Relaxed structures: GeGa2Sb2Te7

In GeGa2Sb2Te7, one Ga atom in 8 (site 1 of 2) was replaced by Ti, Sn or Pb. All runs used one cell of 48 atoms, in which the atoms and the lattice relaxed.

GeGa2Sb2Te7 (P3m1), relaxed in rVV10:
{"group": "P3m1", "cell": {"a": 4.266, "c": 23.421}, "sites": [["Ga", "1b", "1/3", "2/3", 0.1631], ["Ga", "1c", "2/3", "1/3", 0.5863], ["Ge", "1a", 0, 0, 0.0067], ["Sb", "1b", "1/3", "2/3", 0.417], ["Sb", "1c", "2/3", "1/3", 0.8416], ["Te", "1a", 0, 0, 0.2218], ["Te", "1a", 0, 0, 0.5032], ["Te", "1a", 0, 0, 0.7658], ["Te", "1b", "1/3", "2/3", 0.6451], ["Te", "1b", "1/3", "2/3", 0.9304], ["Te", "1c", "2/3", "1/3", 0.0785], ["Te", "1c", "2/3", "1/3", 0.3404]]}

Ti substituting for Ga (site 1 of 2) in GeGa2Sb2Te7 (P3m1), 1 in 8, relaxed in rVV10:
{"group": "P3m1", "cell": {"a": 8.533, "c": 23.513}, "sites": [["Ga", "1c", "2/3", "1/3", 0.1626], ["Ga", "3d", 0.0126, 0.5063, 0.5931], ["Ga", "3d", 0.1653, 0.3306, 0.1612], ["Ge", "1b", "1/3", "2/3", 0.0066], ["Ge", "3d", 0.3352, 0.1676, 0.0058], ["Sb", "1a", 0, 0, 0.842], ["Sb", "1c", "2/3", "1/3", 0.4078], ["Sb", "3d", 0.0009, 0.5004, 0.8419], ["Sb", "3d", 0.1649, 0.3297, 0.4197], ["Te", "1a", 0, 0, 0.0787], ["Te", "1a", 0, 0, 0.3416], ["Te", "1b", "1/3", "2/3", 0.2183], ["Te", "1b", "1/3", "2/3", 0.5057], ["Te", "1b", "1/3", "2/3", 0.7672], ["Te", "1c", "2/3", "1/3", 0.6446], ["Te", "1c", "2/3", "1/3", 0.9313], ["Te", "3d", 0.0044, 0.5022, 0.3407], ["Te", "3d", 0.1539, 0.3079, 0.644], ["Te", "3d", 0.1667, 0.3334, 0.9307], ["Te", "3d", 0.3213, 0.1607, 0.5057], ["Te", "3d", 0.3331, 0.1666, 0.2204], ["Te", "3d", 0.3334, 0.1667, 0.7666], ["Te", "3d", 0.5002, 0.0004, 0.0781], ["Ti", "1a", 0, 0, 0.5701]]}

Sn substituting for Ga (site 1 of 2) in GeGa2Sb2Te7 (P3m1), 1 in 8, relaxed in rVV10:
{"group": "P3m1", "cell": {"a": 8.56, "c": 23.477}, "sites": [["Ga", "1c", "2/3", "1/3", 0.1633], ["Ga", "3d", 0.0055, 0.5027, 0.5887], ["Ga", "3d", 0.1646, 0.3293, 0.1627], ["Ge", "1b", "1/3", "2/3", 0.007], ["Ge", "3d", 0.336, 0.168, 0.0073], ["Sb", "1a", 0, 0, 0.8417], ["Sb", "1c", "2/3", "1/3", 0.408], ["Sb", "3d", 0.0007, 0.5004, 0.8435], ["Sb", "3d", 0.1665, 0.3329, 0.4172], ["Sn", "1a", 0, 0, 0.5781], ["Te", "1a", 0, 0, 0.0792], ["Te", "1a", 0, 0, 0.341], ["Te", "1b", "1/3", "2/3", 0.2188], ["Te", "1b", "1/3", "2/3", 0.5041], ["Te", "1b", "1/3", "2/3", 0.7685], ["Te", "1c", "2/3", "1/3", 0.6441], ["Te", "1c", "2/3", "1/3", 0.932], ["Te", "3d", 0.0072, 0.5036, 0.3379], ["Te", "3d", 0.1665, 0.3331, 0.931], ["Te", "3d", 0.1704, 0.3407, 0.649], ["Te", "3d", 0.3334, 0.1667, 0.2219], ["Te", "3d", 0.3347, 0.1673, 0.7673], ["Te", "3d", 0.3454, 0.1727, 0.5001], ["Te", "3d", 0.5006, 0.0012, 0.0783]]}

Pb substituting for Ga (site 1 of 2) in GeGa2Sb2Te7 (P3m1), 1 in 8, relaxed in rVV10:
{"group": "P3m1", "cell": {"a": 8.564, "c": 23.648}, "sites": [["Ga", "1c", "2/3", "1/3", 0.162], ["Ga", "3d", 0.0226, 0.5113, 0.5941], ["Ga", "3d", 0.1638, 0.3277, 0.1627], ["Ge", "1b", "1/3", "2/3", 0.0051], ["Ge", "3d", 0.3381, 0.169, 0.0083], ["Pb", "1a", 0, 0, 0.5742], ["Sb", "1a", 0, 0, 0.8399], ["Sb", "1c", "2/3", "1/3", 0.4023], ["Sb", "3d", 0.0021, 0.5011, 0.8457], ["Sb", "3d", 0.1653, 0.3305, 0.4166], ["Te", "1a", 0, 0, 0.0786], ["Te", "1a", 0, 0, 0.3419], ["Te", "1b", "1/3", "2/3", 0.217], ["Te", "1b", "1/3", "2/3", 0.5089], ["Te", "1b", "1/3", "2/3", 0.7716], ["Te", "1c", "2/3", "1/3", 0.6374], ["Te", "1c", "2/3", "1/3", 0.9331], ["Te", "3d", 0.0097, 0.5048, 0.3351], ["Te", "3d", 0.1662, 0.3325, 0.9314], ["Te", "3d", 0.1694, 0.3388, 0.6535], ["Te", "3d", 0.3325, 0.1663, 0.2211], ["Te", "3d", 0.3379, 0.169, 0.7688], ["Te", "3d", 0.3517, 0.1759, 0.494], ["Te", "3d", 0.501, 0.002, 0.0781]]}
